Relaxed structures: LuScAl2O6

In LuScAl2O6, every Lu atom was replaced by Y, In or La. Each began in the structure of LuScAl2O6, and the atoms and the lattice relaxed within its symmetry.

LuScAl2O6 (P21/c), unstable to distortion according to a learned potential, relaxed in PBE:
{"group": "P2_1/c", "cell": {"a": 8.367, "b": 5.196, "c": 5.223, "beta": 93.25}, "sites": [["Al", "4e", 0.2285, 0.526, 0.507], ["Lu", "2d", 0.5, 0, 0.5], ["O", "4e", 0.0767, 0.1518, 0.1633], ["O", "4e", 0.2385, 0.6512, 0.169], ["O", "4e", 0.3982, 0.1356, 0.1351], ["Sc", "2c", 0, 0, 0.5]]}

YScAl2O6 (P21/c), unstable to distortion according to a learned potential, relaxed in PBE:
{"group": "P2_1/c", "cell": {"a": 8.459, "b": 5.208, "c": 5.257, "beta": 94.59}, "sites": [["Al", "4e", 0.2212, 0.5281, 0.5085], ["O", "4e", 0.0746, 0.1524, 0.1659], ["O", "4e", 0.233, 0.653, 0.1743], ["O", "4e", 0.3935, 0.1301, 0.1282], ["Sc", "2c", 0, 0, 0.5], ["Y", "2d", 0.5, 0, 0.5]]}

InScAl2O6 (P21/c), relaxed in PBE:
{"group": "P2_1/c", "cell": {"a": 8.511, "b": 5.137, "c": 5.158, "beta": 93.28}, "sites": [["Al", "4e", 0.234, 0.5267, 0.5156], ["In", "2d", 0.5, 0, 0.5], ["O", "4e", 0.0839, 0.1515, 0.1657], ["O", "4e", 0.2351, 0.6517, 0.1784], ["O", "4e", 0.4042, 0.1371, 0.1477], ["Sc", "2c", 0, 0, 0.5]]}

LaScAl2O6 (P21/c), unstable to distortion according to a learned potential, relaxed in PBE:
{"group": "P2_1/c", "cell": {"a": 8.879, "b": 5.251, "c": 5.313, "beta": 95.8}, "sites": [["Al", "4e", 0.2052, 0.5355, 0.5099], ["La", "2d", 0.5, 0, 0.5], ["O", "4e", 0.0729, 0.1531, 0.1679], ["O", "4e", 0.215, 0.6551, 0.1805], ["O", "4e", 0.381, 0.1044, 0.1063], ["Sc", "2c", 0, 0, 0.5]]}

LaScAl2O6 (P21/c), held on the lattice of LuScAl2O6, relaxed in PBE:
{"group": "P2_1/c", "cell": {"a": 8.367, "b": 5.196, "c": 5.223, "beta": 93.25}, "sites": [["Al", "4e", 0.202, 0.5375, 0.4909], ["La", "2d", 0.5, 0, 0.5], ["O", "4e", 0.0622, 0.1529, 0.1589], ["O", "4e", 0.2234, 0.6497, 0.1584], ["O", "4e", 0.3775, 0.1105, 0.101], ["Sc", "2c", 0, 0, 0.5]]}
